Computed properties of ScPt2In (P63/mmc)

ScPt2In was derived from ScPt2Sn (P63/mmc) by replacing Sn by In.

We optimised the atoms and lattice with plane-wave r2SCAN in our DFT code, keeping the symmetry. For comparison we relaxed it with PBEsol (our DFT code).

Computing times, on virtual CPUs of a shared AMD EPYC server
Method | k-points | One run
r2SCAN (our DFT code) | 9×9×4 | 40 s on 1 CPU
PBEsol (our DFT code) | 9×9×4 | 29 s on 1 CPU
r2SCAN+D3(BJ)-ATM (our DFT code) | 9×9×4 | 28 s on 1 CPU
TM (VASP) | 9×9×4 | not given
HSE06 (our DFT code) | 7×7×3 | 52 s on 4 CPUs
One run is the wall time to compute the 8-atom cell from scratch, at fixed geometry with those k-points, plus any analysis of its bands, orbitals and charges, which differs between methods.

The resistivity is only the part that phonons cause in a perfect, ordered crystal, by the Boltzmann equation with harmonic phonons and no thermal expansion. In tests, half of 74 compounds measured 1.1 to 2 times r2SCAN's value, or 1.2 to 2.1 times PBEsol's, in part from their defects. A quarter measured more, carbides often several times as much, and a few about a third less than was computed. Spin-orbit coupling is left out, and can matter with Pt: in tests with Ta, W, Re, Ir and Pt, leaving it out put the resistivity 4 to 36% low. The mean over directions is the inverse of the mean conductivity, and is near a polycrystal's value.

The crystal is hexagonal (P63/mmc). Its primitive cell in JSON:
{"lattice_angstrom": [[4.4796, 0.0, 0.0], [-2.2398, 3.8794, 0.0], [0.0, 0.0, 8.5984]], "species": ["Sc", "Sc", "In", "In", "Pt", "Pt", "Pt", "Pt"], "fractional": [[0.3333, 0.6667, 0.25], [0.6667, 0.3333, 0.75], [0.0, 0.0, 0.0], [0.0, 0.0, 0.5], [0.3333, 0.6667, 0.5918], [0.6667, 0.3333, 0.4082], [0.6667, 0.3333, 0.0918], [0.3333, 0.6667, 0.9082]]}

Method | Formation energy (eV/atom) | Volume per atom (Å³) | Resistivity from phonons at 300 K (mean over directions), in μΩ cm | Bulk modulus (GPa)
r2SCAN | −1.000 | 18.68 | 23.9 | n/a
PBEsol | −0.887 | 18.34 | 24.0 | 154

It has no band gap in r2SCAN, and the states at the Fermi level are mainly Sc d, In p and Pt d. It has none in HSE06 either.

At 0 K, r2SCAN finds no imaginary vibration in a supercell of 256 atoms.